Relaxed structures: Mn2N

In Mn2N, every N atom was replaced by C or P. Each began in the structure of Mn2N, and the atoms and the lattice relaxed within its symmetry.

Mn2N (P63/mmc), relaxed in PBEsol (our DFT code):
{"group": "P6_3/mmc", "cell": {"a": 2.589, "c": 8.76}, "sites": [["Mn", "4f", "1/3", "2/3", 0.6094], ["N", "2c", "1/3", "2/3", 0.25]]}

Mn2N (P63/mmc), relaxed in optB88-vdW (VASP):
{"group": "P6_3/mmc", "cell": {"a": 2.625, "c": 8.82}, "sites": [["Mn", "4f", "1/3", "2/3", 0.6089], ["N", "2c", "1/3", "2/3", 0.25]]}

Mn2N (P63/mmc), relaxed in revTPSS (VASP):
{"group": "P6_3/mmc", "cell": {"a": 2.599, "c": 8.799}, "sites": [["Mn", "4f", "1/3", "2/3", 0.6084], ["N", "2c", "1/3", "2/3", 0.25]]}

Mn2N (P63/mmc), relaxed in HSE06 (our DFT code):
{"group": "P6_3/mmc", "cell": {"a": 2.606, "c": 8.657}, "sites": [["Mn", "4f", "1/3", "2/3", 0.6106], ["N", "2c", "1/3", "2/3", 0.25]]}

Mn2N (P63/mmc), relaxed in HISS (our DFT code):
{"group": "P6_3/mmc", "cell": {"a": 2.619, "c": 8.679}, "sites": [["Mn", "4f", "1/3", "2/3", 0.6121], ["N", "2c", "1/3", "2/3", 0.25]]}

Mn2N (P63/mmc), relaxed in vdW-DF-C09 (SIESTA):
{"group": "P6_3/mmc", "cell": {"a": 2.594, "c": 8.825}, "sites": [["Mn", "4f", "1/3", "2/3", 0.6088], ["N", "2c", "1/3", "2/3", 0.25]]}

Mn2C (P63/mmc), relaxed in r2SCAN (our DFT code):
{"group": "P6_3/mmc", "cell": {"a": 2.599, "c": 8.908}, "sites": [["C", "2c", "1/3", "2/3", 0.25], ["Mn", "4f", "1/3", "2/3", 0.6081]]}

Mn2C (P63/mmc), relaxed in PBEsol (our DFT code):
{"group": "P6_3/mmc", "cell": {"a": 2.584, "c": 8.9}, "sites": [["C", "2c", "1/3", "2/3", 0.25], ["Mn", "4f", "1/3", "2/3", 0.608]]}

Mn2C (P63/mmc), relaxed in optB88-vdW (VASP):
{"group": "P6_3/mmc", "cell": {"a": 2.617, "c": 8.964}, "sites": [["C", "2c", "1/3", "2/3", 0.25], ["Mn", "4f", "1/3", "2/3", 0.6078]]}

Mn2C (P63/mmc), relaxed in revTPSS (VASP):
{"group": "P6_3/mmc", "cell": {"a": 2.586, "c": 8.928}, "sites": [["C", "2c", "1/3", "2/3", 0.25], ["Mn", "4f", "1/3", "2/3", 0.6073]]}

Mn2C (P63/mmc), relaxed in TM (VASP):
{"group": "P6_3/mmc", "cell": {"a": 2.596, "c": 8.939}, "sites": [["C", "2c", "1/3", "2/3", 0.25], ["Mn", "4f", "1/3", "2/3", 0.608]]}

Mn2C (P63/mmc), relaxed in HSE06 (our DFT code):
{"group": "P6_3/mmc", "cell": {"a": 2.572, "c": 8.823}, "sites": [["C", "2c", "1/3", "2/3", 0.25], ["Mn", "4f", "1/3", "2/3", 0.6079]]}

Mn2C (P63/mmc), relaxed in HISS (our DFT code):
{"group": "P6_3/mmc", "cell": {"a": 2.564, "c": 8.779}, "sites": [["C", "2c", "1/3", "2/3", 0.25], ["Mn", "4f", "1/3", "2/3", 0.6087]]}

Mn2C (P63/mmc), relaxed in vdW-DF-C09 (SIESTA):
{"group": "P6_3/mmc", "cell": {"a": 2.592, "c": 8.95}, "sites": [["C", "2c", "1/3", "2/3", 0.25], ["Mn", "4f", "1/3", "2/3", 0.6075]]}

Mn2P (P63/mmc), relaxed in PBEsol (our DFT code) (doubtful: it relaxed to a cell whose proportions differ from the given one's by over 8%):
{"group": "P6_3/mmc", "cell": {"a": 2.735, "c": 10.084}, "sites": [["Mn", "4f", "1/3", "2/3", 0.5952], ["P", "2c", "1/3", "2/3", 0.25]]}

Mn2P (P63/mmc), relaxed in optB88-vdW (VASP):
{"group": "P6_3/mmc", "cell": {"a": 2.862, "c": 9.755}, "sites": [["Mn", "4f", "1/3", "2/3", 0.5978], ["P", "2c", "1/3", "2/3", 0.25]]}

Mn2P (P63/mmc), relaxed in revTPSS (VASP) (doubtful: it relaxed to a cell whose proportions differ from the given one's by over 8%):
{"group": "P6_3/mmc", "cell": {"a": 2.721, "c": 10.164}, "sites": [["Mn", "4f", "1/3", "2/3", 0.5944], ["P", "2c", "1/3", "2/3", 0.25]]}

Mn2P (P63/mmc), relaxed in TM (VASP):
{"group": "P6_3/mmc", "cell": {"a": 2.766, "c": 10.0}, "sites": [["Mn", "4f", "1/3", "2/3", 0.597], ["P", "2c", "1/3", "2/3", 0.25]]}

Mn2P (P63/mmc), relaxed in HSE06 (our DFT code):
{"group": "P6_3/mmc", "cell": {"a": 2.805, "c": 9.627}, "sites": [["Mn", "4f", "1/3", "2/3", 0.6012], ["P", "2c", "1/3", "2/3", 0.25]]}

Mn2P (P63/mmc), relaxed in HISS (our DFT code):
{"group": "P6_3/mmc", "cell": {"a": 2.778, "c": 9.677}, "sites": [["Mn", "4f", "1/3", "2/3", 0.6031], ["P", "2c", "1/3", "2/3", 0.25]]}

Mn2P (P63/mmc), relaxed in vdW-DF-C09 (SIESTA) (doubtful: it relaxed to a cell whose proportions differ from the given one's by over 8%):
{"group": "P6_3/mmc", "cell": {"a": 2.749, "c": 10.152}, "sites": [["Mn", "4f", "1/3", "2/3", 0.5942], ["P", "2c", "1/3", "2/3", 0.25]]}

Mn2C (P63/mmc), held on the lattice of Mn2N, relaxed in r2SCAN (our DFT code):
{"group": "P6_3/mmc", "cell": {"a": 2.606, "c": 8.76}, "sites": [["C", "2c", "1/3", "2/3", 0.25], ["Mn", "4f", "1/3", "2/3", 0.6077]]}

Mn2C (P63/mmc), held on the lattice of Mn2N, relaxed in PBEsol (our DFT code):
{"group": "P6_3/mmc", "cell": {"a": 2.589, "c": 8.76}, "sites": [["C", "2c", "1/3", "2/3", 0.25], ["Mn", "4f", "1/3", "2/3", 0.6076]]}

Mn2C (P63/mmc), held on the lattice of Mn2N, relaxed in optB88-vdW (VASP):
{"group": "P6_3/mmc", "cell": {"a": 2.624, "c": 8.82}, "sites": [["C", "2c", "1/3", "2/3", 0.25], ["Mn", "4f", "1/3", "2/3", 0.6075]]}

Mn2C (P63/mmc), held on the lattice of Mn2N, relaxed in revTPSS (VASP):
{"group": "P6_3/mmc", "cell": {"a": 2.598, "c": 8.8}, "sites": [["C", "2c", "1/3", "2/3", 0.25], ["Mn", "4f", "1/3", "2/3", 0.6071]]}

Mn2C (P63/mmc), held on the lattice of Mn2N, relaxed in TM (VASP):
{"group": "P6_3/mmc", "cell": {"a": 2.6, "c": 8.846}, "sites": [["C", "2c", "1/3", "2/3", 0.25], ["Mn", "4f", "1/3", "2/3", 0.6076]]}

Mn2C (P63/mmc), held on the lattice of Mn2N, relaxed in HSE06 (our DFT code):
{"group": "P6_3/mmc", "cell": {"a": 2.606, "c": 8.657}, "sites": [["C", "2c", "1/3", "2/3", 0.25], ["Mn", "4f", "1/3", "2/3", 0.6076]]}

Mn2C (P63/mmc), held on the lattice of Mn2N, relaxed in HISS (our DFT code):
{"group": "P6_3/mmc", "cell": {"a": 2.619, "c": 8.679}, "sites": [["C", "2c", "1/3", "2/3", 0.25], ["Mn", "4f", "1/3", "2/3", 0.6088]]}

Mn2C (P63/mmc), held on the lattice of Mn2N, relaxed in vdW-DF-C09 (SIESTA):
{"group": "P6_3/mmc", "cell": {"a": 2.594, "c": 8.825}, "sites": [["C", "2c", "1/3", "2/3", 0.25], ["Mn", "4f", "1/3", "2/3", 0.6072]]}
